Relaxed structures: CuGaSe2

Films of CuGaSe2 with (110) faces were cut to different thicknesses. Each has the bulk's composition, and bare surfaces. The in-plane lattice was held at the bulk's, and all atoms relaxed.

The (110) surface of CuGaSe2 (I-42d), 4.0 Å film, relaxed in PBEsol+D3 (SIESTA):
8
Lattice="6.8094 -0.0142 0 -2.2492 6.4272 0 0 0 15.0439" pbc="T T F"
Se 3.765 2.338 6.067
Se -1.083 5.466 6.539
Ga 3.091 0.359 7.163
Cu 5.612 3.052 7.355
Cu 2.208 3.059 7.688
Ga 6.496 0.352 7.881
Se 2.322 5.459 8.505
Se 0.36 2.345 8.976

The (110) surface of CuGaSe2 (I-42d), 5.9 Å film, relaxed in PBEsol+D3 (SIESTA):
12
Lattice="6.8094 -0.0142 0 -2.2492 6.4272 0 0 0 17.0202" pbc="T T F"
Se 3.434 2.362 6.184
Se -1.166 5.605 6.47
Ga 3.153 0.232 7.131
Cu 5.347 3.293 7.208
Se 0.314 2.406 8.528
Cu 2.932 2.743 8.51
Se 2.39 5.326 8.493
Ga -2.23 6.413 8.51
Cu 3.205 0.281 9.812
Ga 5.376 3.359 9.89
Se -1.117 5.673 10.55
Se 3.457 2.394 10.836

The (110) surface of CuGaSe2 (I-42d), 7.9 Å film, relaxed in PBEsol+D3 (SIESTA):
16
Lattice="6.8094 -0.0142 0 -2.2492 6.4272 0 0 0 18.9966" pbc="T T F"
Se 3.427 2.39 6.091
Se -1.126 5.624 6.46
Ga 3.175 0.308 7.121
Cu 5.285 3.332 7.15
Cu 2.591 2.954 8.279
Se 0.157 2.419 8.509
Ga -2.175 6.406 8.491
Se 2.378 5.438 8.582
Se 3.502 2.224 10.414
Ga -1.05 3.193 10.506
Se -0.968 5.633 10.488
Cu 1.466 6.168 10.718
Cu 6.41 0.119 11.847
Ga 2.05 3.522 11.875
Se -0.002 2.41 12.536
Se 2.302 5.604 12.906
